Relaxed structures: In3Al4P5As2

In In3Al4P5As2, one As atom in 4 (next to 1 Al and 3 In) was replaced by Ge or Sb. All runs used one cell of 28 atoms, in which the atoms and the lattice relaxed.

In3Al4P5As2 (P1), relaxed in PBE (VASP):
28
Lattice="-0.6754 2.031 -6.7187 0.0001 8.122 -0.0006 12.1953 -4.0609 -0.0012" pbc="T T T"
In -0.66 2.03 -6.624
In -0.66 6.091 -6.625
P 6.747 2.031 -6.144
P 6.747 6.092 -6.144
Al 8.027 0 -5.797
Al 8.028 4.061 -5.798
P 3.406 4.062 -5.37
P 3.406 8.123 -5.37
Al 4.673 2.031 -4.925
Al 4.673 6.092 -4.926
P 0.313 2.031 -4.233
P 0.313 6.092 -4.233
Al 1.544 4.061 -3.818
Al 1.544 8.122 -3.819
As 8.809 0.001 -3.478
As 8.809 4.062 -3.478
In 10.333 -2.03 -2.872
In 10.333 2.031 -2.873
As 5.173 2.031 -2.498
As 5.174 6.092 -2.498
In 6.709 0.001 -1.897
In 6.709 4.062 -1.898
P 2.08 0 -1.464
P 2.08 4.061 -1.464
Al 3.28 2.03 -0.931
Al 3.28 6.091 -0.932
P 10.72 -2.031 -0.348
P 10.72 2.03 -0.348

Ge substituting for As (next to 1 Al and 3 In) in In3Al4P5As2 (P1), 1 in 4, relaxed in PBE (VASP):
28
Lattice="-0.7053 2.0056 -6.7254 0.0005 8.0327 0.003 12.3274 -4.0156 0.0381" pbc="T T T"
In -0.672 2.012 -6.613
In -0.692 6.023 -6.6
P 6.779 6.004 -6.151
P 6.779 2.013 -6.135
Al 8.057 -0.008 -5.821
Al 8.093 4.009 -5.772
P 3.421 4.018 -5.364
P 3.433 8.027 -5.366
Al 4.703 2.009 -4.92
Al 4.713 6.019 -4.912
P 0.331 2.001 -4.23
P 0.316 6.033 -4.222
Al 1.562 4.02 -3.808
Al 1.578 8.029 -3.808
Ge 8.847 -0.001 -3.487
As 8.908 4.019 -3.439
In 10.482 -1.943 -2.836
In 10.471 1.945 -2.813
As 5.189 2 -2.487
As 5.208 6.029 -2.478
In 6.791 0.01 -1.903
In 6.766 4.005 -1.899
P 2.099 -0.001 -1.449
P 2.076 4.018 -1.444
Al 3.302 2.017 -0.912
Al 3.311 6.017 -0.912
P 10.831 -2.012 -0.299
P 10.839 2.021 -0.287

Sb substituting for As (next to 1 Al and 3 In) in In3Al4P5As2 (P1), 1 in 4, relaxed in PBE (VASP):
28
Lattice="-0.6797 2.0413 -6.7574 -0.0001 8.1634 -0.0005 12.253 -4.0818 0.0005" pbc="T T T"
In -0.635 2.039 -6.628
In 11.574 2.041 -6.647
P 6.75 2.061 -6.177
P 6.759 6.104 -6.217
Al 8.016 -0.003 -5.962
Al 8.072 4.086 -5.834
P 3.415 4.087 -5.401
P 3.439 8.16 -5.415
Al 4.681 2.043 -4.951
Al 4.695 6.121 -4.965
P 0.376 2.028 -4.254
P 0.347 6.137 -4.262
Al 1.563 4.09 -3.826
Al 1.597 8.157 -3.841
Sb 8.837 -0.002 -3.484
As 8.861 4.082 -3.503
In 10.474 -2.117 -2.874
In 10.459 2.114 -2.851
As 5.139 2.07 -2.514
As 5.167 6.097 -2.519
In 6.737 4.069 -1.938
In 6.603 0.015 -1.848
P 2.097 -0.003 -1.466
P 2.062 4.085 -1.456
Al 3.267 2.053 -0.925
Al 3.282 6.11 -0.936
P 10.794 -2.063 -0.349
P 10.792 2.06 -0.318
